Relaxed structures: NiSe

The outermost plane of Se on both faces of a (11-20) film of NiSe was replaced by S or Te. The film has 12 atoms in its cell. They relaxed, at the in-plane lattice that an earlier step gave it.

A (11-20) film of NiSe, about 10 Å thick, relaxed in PBEsol (VASP):
12
Lattice="3.2881 0 0 -1.096 5.6771 0 0 0 21.2649" pbc="T T F"
Se -0.215 1.942 6.417
Ni 1.465 3.513 7.009
Se -0.138 4.772 8.067
Ni 1.378 1.387 8.165
Ni 1.383 3.554 9.471
Se -0.216 1.863 9.83
Se 0.88 4.701 11.435
Ni 0.287 0.716 11.794
Ni -0.814 4.226 13.1
Se 2.054 1.933 13.198
Ni 0.369 0.674 14.255
Se 0.881 4.781 14.848

A (11-20) film of NiSe, about 10 Å thick, with S for the outermost Se, relaxed in PBEsol (VASP):
12
Lattice="3.2881 0 0 -1.096 5.6771 0 0 0 21.4283" pbc="T T F"
S -0.199 2.011 6.651
Ni 1.483 3.473 7.1
Se -0.125 4.77 8.119
Ni 1.361 1.388 8.224
Ni 1.367 3.544 9.554
Se -0.231 1.845 9.912
Se 0.865 4.684 11.517
Ni 0.271 0.705 11.874
Ni 2.457 4.227 13.205
Se 2.067 1.932 13.309
Ni 0.387 0.634 14.329
S 0.897 4.85 14.777

A (11-20) film of NiSe, about 10 Å thick, with Te for the outermost Se, relaxed in PBEsol (VASP):
12
Lattice="3.2881 0 0 -1.096 5.6771 0 0 0 21.4283" pbc="T T F"
Te -0.233 1.856 6.281
Ni 1.447 3.568 7.063
Se -0.15 4.772 8.203
Ni 1.382 1.381 8.252
Ni 1.405 3.566 9.549
Se -0.196 1.887 9.912
Se 0.9 4.726 11.516
Ni 0.309 0.728 11.879
Se 2.043 1.934 13.225
Ni -0.81 4.22 13.177
Ni 0.351 0.73 14.366
Te 0.863 4.695 15.148
